Relaxed structures: HfZr2TiO8

In HfZr2TiO8, every Ti atom was replaced by Si, Ge or Nb. Each began in the structure of HfZr2TiO8, and the atoms and the lattice relaxed within its symmetry.

HfZr2GeO8 (C222), relaxed in PBEsol (VASP):
{"group": "C222", "cell": {"a": 5.514, "b": 10.377, "c": 5.524}, "sites": [["Ge", "2c", 0, 0.5, 0.5], ["Hf", "2a", 0, 0, 0], ["O", "4g", 0, 0.1983, 0], ["O", "4h", 0, 0.3121, 0.5], ["O", "8l", 0.2418, 0.4607, 0.7391], ["Zr", "4k", 0.25, 0.25, 0.7449]]}

HfZr2SiO8 (C222), held on the lattice of HfZr2TiO8, relaxed in PBEsol (VASP):
{"group": "C222", "cell": {"a": 5.557, "b": 10.387, "c": 5.563}, "sites": [["Hf", "2a", 0, 0, 0], ["O", "4g", 0, 0.1985, 0], ["O", "4h", 0, 0.3212, 0.5], ["O", "8l", 0.2366, 0.4641, 0.7331], ["Si", "2c", 0, 0.5, 0.5], ["Zr", "4k", 0.25, 0.25, 0.7416]]}
